Computed properties of ZrNbV4Ir2 (Pm)

This crystal was built from TiNb5Ir2 (P-4m2) by replacing Ti by Zr, then replacing 80% of the Nb by V in an ordered pattern.

Method
Structure relaxed by r2SCAN in the program VASP. Relaxed separately: PBEsol (Quantum ESPRESSO) and the machine-learned potential PET-MAD-S 1.6.

Computing times, on virtual CPUs of a shared Intel Xeon server
Method | k-points | One run
r2SCAN (VASP) | 8×8×8 | not given
PBEsol (Quantum ESPRESSO) | 8×8×8 | 4.3 min on 16 CPUs
MS1 (VASP) | 8×8×8 | not given
PET-MAD-S 1.6 | n/a | under 1 s on 1 CPU
One run is the wall time to compute the 8-atom cell from scratch, at fixed geometry with those k-points, plus any analysis of its bands, orbitals and charges, which differs between methods.

The density of states is a broadened average over interpolated bands, and can be 20% or more from the value at the Fermi level itself.

Properties
Method | Formation energy (eV/atom) | Volume per atom (Å³) | Bulk modulus (GPa) | Density of states within 0.4 eV of E_F (states/eV per atom)
r2SCAN | −0.447 | 15.13 | n/a | 0.75
PBEsol | −0.387 | 14.80 | n/a | 0.85
PET-MAD-S 1.6 | −0.421 | 15.26 | 184 | n/a

It has no band gap in r2SCAN, and the states at the Fermi level are mainly V d. The hybrid HSE06 in the program VASP has no result, as it failed a test of convergence.

Stability
At 0 K, PET-MAD-S 1.6 finds no imaginary vibration in a supercell of 64 atoms. Its r2SCAN energy of mixing from ZrNb5Ir2 and ZrV5Ir2 in the P-4m2 structure is +18 meV/atom.

Structure
{"space_group": "Pm (No. 6)", "abc_angstrom": [4.946, 4.936, 4.959], "angles": [90, 90, 90], "sites": [["Zr", "1a", 0.9969, 0, 0.0033], ["V", "1a", 0.9949, 0, 0.4991], ["Nb", "1b", 0.2564, 0.5, 0.7477], ["V", "2c", 0.5026, 0.2528, 0.2529], ["V", "1b", 0.7492, 0.5, 0.7463], ["Ir", "1b", 0.9949, 0.5, 0.2586], ["Ir", "1a", 0.5026, 0, 0.7391]]}